Relaxed structures: MgZr2In

One point defect at a time was put into MgZr2In: N interstitial; H interstitial. The perfect cell has 32 atoms. Its lattice was held, and the atoms relaxed.

MgZr2In (I4/mmm), relaxed in r2SCAN+SOC:
{"group": "I4/mmm", "cell": {"a": 4.427, "c": 8.902}, "sites": [["In", "2b", 0, 0, 0.5], ["Mg", "2a", 0, 0, 0], ["Zr", "4d", 0, 0.5, 0.25]]}

A neutral N interstitial in MgZr2In (I4/mmm), 32-atom cell, relaxed in r2SCAN:
{"group": "P4mm", "cell": {"a": 8.853, "c": 8.911}, "sites": [["In", "1a", 0, 0, 0.9826], ["In", "1b", 0.5, 0.5, 0.9994], ["In", "2c", 0, 0.5, 0.0007], ["In", "4d", 0.25, 0.25, 0.5002], ["Mg", "1a", 0, 0, 0.5063], ["Mg", "1b", 0.5, 0.5, 0.4998], ["Mg", "2c", 0, 0.5, 0.4995], ["Mg", "4d", 0.2507, 0.2507, 0.999], ["N", "1a", 0, 0, 0.266], ["Zr", "4e", 0, 0.2493, 0.2491], ["Zr", "4e", 0, 0.2527, 0.7501], ["Zr", "4f", 0.2499, 0.5, 0.7499], ["Zr", "4f", 0.2525, 0.5, 0.2506]]}

A neutral N interstitial in MgZr2In (I4/mmm), 32-atom cell, relaxed in PBEsol:
{"group": "P4mm", "cell": {"a": 8.734, "c": 8.856}, "sites": [["In", "1a", 0, 0, 0.9842], ["In", "1b", 0.5, 0.5, 0.999], ["In", "2c", 0, 0.5, 0.0006], ["In", "4d", 0.2499, 0.2499, 0.5001], ["Mg", "1a", 0, 0, 0.507], ["Mg", "1b", 0.5, 0.5, 0.4999], ["Mg", "2c", 0, 0.5, 0.4997], ["Mg", "4d", 0.2511, 0.2511, 0.9991], ["N", "1a", 0, 0, 0.2649], ["Zr", "4e", 0, 0.2504, 0.2487], ["Zr", "4e", 0, 0.2525, 0.7506], ["Zr", "4f", 0.2498, 0.5, 0.7496], ["Zr", "4f", 0.2527, 0.5, 0.2505]]}

A neutral N interstitial in MgZr2In (I4/mmm), 32-atom cell, relaxed in r2SCAN+SOC:
{"group": "P4mm", "cell": {"a": 8.853, "c": 8.902}, "sites": [["In", "1a", 0, 0, 0.9823], ["In", "1b", 0.5, 0.5, 0.9996], ["In", "2c", 0, 0.5, 0.0008], ["In", "4d", 0.25, 0.25, 0.5002], ["Mg", "1a", 0, 0, 0.5065], ["Mg", "1b", 0.5, 0.5, 0.4996], ["Mg", "2c", 0, 0.5, 0.4995], ["Mg", "4d", 0.2506, 0.2506, 0.999], ["N", "1a", 0, 0, 0.2662], ["Zr", "4e", 0, 0.2491, 0.2491], ["Zr", "4e", 0, 0.2529, 0.7501], ["Zr", "4f", 0.2499, 0.5, 0.7498], ["Zr", "4f", 0.2524, 0.5, 0.2506]]}

A neutral H interstitial in MgZr2In (I4/mmm), 32-atom cell, relaxed in r2SCAN:
{"group": "P4mm", "cell": {"a": 8.853, "c": 8.911}, "sites": [["H", "1a", 0, 0, 0.2936], ["In", "1a", 0, 0, 0.99], ["In", "1b", 0.5, 0.5, 0], ["In", "2c", 0, 0.5, 0.9989], ["In", "4d", 0.2506, 0.2506, 0.4983], ["Mg", "1a", 0, 0, 0.5115], ["Mg", "1b", 0.5, 0.5, 0.4976], ["Mg", "2c", 0, 0.5, 0.4982], ["Mg", "4d", 0.2492, 0.2492, 0.9986], ["Zr", "4e", 0, 0.2477, 0.2496], ["Zr", "4e", 0, 0.2522, 0.7473], ["Zr", "4f", 0.2482, 0.5, 0.2479], ["Zr", "4f", 0.2506, 0.5, 0.749]]}

A neutral H interstitial in MgZr2In (I4/mmm), 32-atom cell, relaxed in PBEsol:
{"group": "P4mm", "cell": {"a": 8.734, "c": 8.856}, "sites": [["H", "1a", 0, 0, 0.29], ["In", "1a", 0, 0, 0.9906], ["In", "1b", 0.5, 0.5, 0.0002], ["In", "2c", 0, 0.5, 0.9989], ["In", "4d", 0.2504, 0.2504, 0.4983], ["Mg", "1a", 0, 0, 0.5115], ["Mg", "1b", 0.5, 0.5, 0.4976], ["Mg", "2c", 0, 0.5, 0.4984], ["Mg", "4d", 0.2493, 0.2493, 0.9988], ["Zr", "4e", 0, 0.2483, 0.2494], ["Zr", "4e", 0, 0.2523, 0.7477], ["Zr", "4f", 0.2482, 0.5, 0.2482], ["Zr", "4f", 0.2507, 0.5, 0.749]]}

A neutral H interstitial in MgZr2In (I4/mmm), 32-atom cell, relaxed in r2SCAN+SOC:
{"group": "P4mm", "cell": {"a": 8.853, "c": 8.902}, "sites": [["H", "1a", 0, 0, 0.2936], ["In", "1a", 0, 0, 0.99], ["In", "1b", 0.5, 0.5, 0], ["In", "2c", 0, 0.5, 0.9989], ["In", "4d", 0.2506, 0.2506, 0.4983], ["Mg", "1a", 0, 0, 0.5115], ["Mg", "1b", 0.5, 0.5, 0.4976], ["Mg", "2c", 0, 0.5, 0.4982], ["Mg", "4d", 0.2492, 0.2492, 0.9986], ["Zr", "4e", 0, 0.2477, 0.2497], ["Zr", "4e", 0, 0.2521, 0.7473], ["Zr", "4f", 0.2483, 0.5, 0.2479], ["Zr", "4f", 0.2506, 0.5, 0.749]]}
